Tetragonal OsPt4 from first principles

This crystal was modelled from RuPt4 (I4/m) by replacing Ru by Os.

r2SCAN: meta-GGA DFT (our DFT code), gave the structure
HSE06: hybrid DFT (our DFT code), relaxed for itself
PBEsol: plane-wave DFT (our DFT code), relaxed for itself

Computing times, on virtual CPUs of a shared AMD EPYC server
Method | k-points | One run
r2SCAN (our DFT code) | 11×11×11 | 81 s on 1 CPU
PBEsol (our DFT code) | 11×11×11 | 50 s on 1 CPU
r2SCAN+SOC (VASP) | 11×11×11 | not given
mBEEF (VASP) | 11×11×11 | not given
r2SCAN (our DFT code, second run) | 11×11×11 | 50 s on 1 CPU
HSE06 (our DFT code) | 9×9×9 | 56 s on 8 CPUs
RPA@r2SCAN (VASP) | n/a | not given
One run is the wall time to compute the 5-atom cell from scratch, at fixed geometry with those k-points, plus any analysis of its bands, orbitals and charges, which differs between methods. The RPA's time for a cell covers about twenty starts of its program, on the primitive cell and several k-meshes, which count as one run.

HSE06 tends to make a metal's bands too wide and its moments too large, so a GGA is often nearer to measurement. The density of states is a broadened average over interpolated bands, and can be 20% or more from the value at the Fermi level itself.

data_OsPt4
_symmetry_space_group_name_H-M 'I4/m'
_symmetry_Int_Tables_number 87
_cell_length_a 6.189
_cell_length_b 6.189
_cell_length_c 3.907
_cell_angle_alpha 90
_cell_angle_beta 90
_cell_angle_gamma 90
loop_
_atom_site_label
_atom_site_fract_x
_atom_site_fract_y
_atom_site_fract_z
Os1 0 0 0
Pt1 0.2037 0.3964 0

Formation energy (eV/atom): r2SCAN gives 0.068, HSE06 gives 0.054, PBEsol gives 0.056
Volume per atom (Å³): r2SCAN gives 14.96, HSE06 gives 14.78, PBEsol gives 14.75
Bulk modulus (GPa): HSE06 gives 315, PBEsol gives 318
Density of states at E_F (states/eV per atom): r2SCAN gives 0.93, HSE06 gives 0.55, PBEsol gives 0.99
Shear modulus (GPa): HSE06 gives 140, PBEsol gives 136
Debye temperature from elasticity (K): HSE06 gives 344, PBEsol gives 338

It has no band gap in r2SCAN, and the states at the Fermi level are mainly Pt d and Os d. It has none in HSE06 either. The machine-learned potential SevenNet-l3i5 disagrees on the shear modulus, giving 77 GPa.

A sample of this composition has been made, with a cell that fits Fm-3m (quoted by Yusenko et al., 2020).

At 0 K, r2SCAN finds no imaginary vibration at the zone centre. In r2SCAN it is unstable against its elements. The RPA's numerical error is about 5 meV per atom in a crystal with a clear gap and 15 in one without, or at times three times that, so it doesn't resolve smaller differences. In RPA@r2SCAN (VASP), at the r2SCAN geometry, this crystal's formation energy from the elements is 0.055 eV/atom.